Relaxed structures: HfPt2Ag

One point defect at a time was put into HfPt2Ag: Pt-on-Hf antisite; C interstitial. The perfect cell has 32 atoms. Its lattice was held, and the atoms relaxed.

HfPt2Ag (P4/mmm), relaxed in PBEsol:
{"group": "P4/mmm", "cell": {"a": 3.418, "c": 5.694}, "sites": [["Ag", "1b", 0, 0, 0.5], ["Hf", "1a", 0, 0, 0], ["Pt", "2h", 0.5, 0.5, 0.25]]}

A neutral Pt-on-Hf antisite in HfPt2Ag (P4/mmm), 32-atom cell, relaxed in r2SCAN:
{"group": "I4/mmm", "cell": {"a": 9.723, "c": 11.485}, "sites": [["Ag", "4d", 0, 0.5, 0.25], ["Ag", "4e", 0, 0, 0.2464], ["Ag", "8f", 0.25, 0.25, 0.25], ["Hf", "2b", 0, 0, 0.5], ["Hf", "4c", 0, 0.5, 0], ["Hf", "8h", 0.2448, 0.2448, 0], ["Pt", "2a", 0, 0, 0], ["Pt", "16n", 0, 0.2503, 0.3768], ["Pt", "16n", 0, 0.2554, 0.1245]]}

A neutral Pt-on-Hf antisite in HfPt2Ag (P4/mmm), 32-atom cell, relaxed in PBEsol:
{"group": "I4/mmm", "cell": {"a": 9.668, "c": 11.388}, "sites": [["Ag", "4d", 0, 0.5, 0.25], ["Ag", "4e", 0, 0, 0.2472], ["Ag", "8f", 0.25, 0.25, 0.25], ["Hf", "2b", 0, 0, 0.5], ["Hf", "4c", 0, 0.5, 0], ["Hf", "8h", 0.2452, 0.2452, 0], ["Pt", "2a", 0, 0, 0], ["Pt", "16n", 0, 0.2505, 0.3762], ["Pt", "16n", 0, 0.254, 0.1251]]}

A neutral C interstitial in HfPt2Ag (P4/mmm), 32-atom cell, relaxed in r2SCAN:
{"group": "Fmm2", "cell": {"a": 13.75, "b": 13.75, "c": 11.485}, "sites": [["Ag", "8d", 0.1147, 0, 0.1238], ["Ag", "8d", 0.1176, 0, 0.6207], ["Ag", "16e", 0.1387, 0.2469, 0.1217], ["C", "4a", 0, 0, 0.759], ["Hf", "8d", 0.12, 0, 0.8773], ["Hf", "8d", 0.1213, 0, 0.3726], ["Hf", "16e", 0.1302, 0.2492, 0.3728], ["Pt", "8c", 0, 0.1343, 0.2475], ["Pt", "8c", 0, 0.1369, 0.4958], ["Pt", "8c", 0, 0.1376, 0.9986], ["Pt", "8c", 0, 0.1494, 0.7405], ["Pt", "16e", 0.2483, 0.1156, 0.4987], ["Pt", "16e", 0.2498, 0.1163, 0.7505]]}

A neutral C interstitial in HfPt2Ag (P4/mmm), 32-atom cell, relaxed in PBEsol:
{"group": "Fmm2", "cell": {"a": 13.673, "b": 13.673, "c": 11.388}, "sites": [["Ag", "8d", 0.1132, 0, 0.1239], ["Ag", "8d", 0.1168, 0, 0.6209], ["Ag", "16e", 0.1395, 0.2473, 0.1218], ["C", "4a", 0, 0, 0.7558], ["Hf", "8d", 0.1196, 0, 0.8775], ["Hf", "8d", 0.1204, 0, 0.3726], ["Hf", "16e", 0.1311, 0.2493, 0.373], ["Pt", "8c", 0, 0.1359, 0.2469], ["Pt", "8c", 0, 0.1375, 0.4962], ["Pt", "8c", 0, 0.1385, 0.999], ["Pt", "8c", 0, 0.1494, 0.7405], ["Pt", "16e", 0.2486, 0.1143, 0.4993], ["Pt", "16e", 0.2499, 0.1152, 0.2501]]}
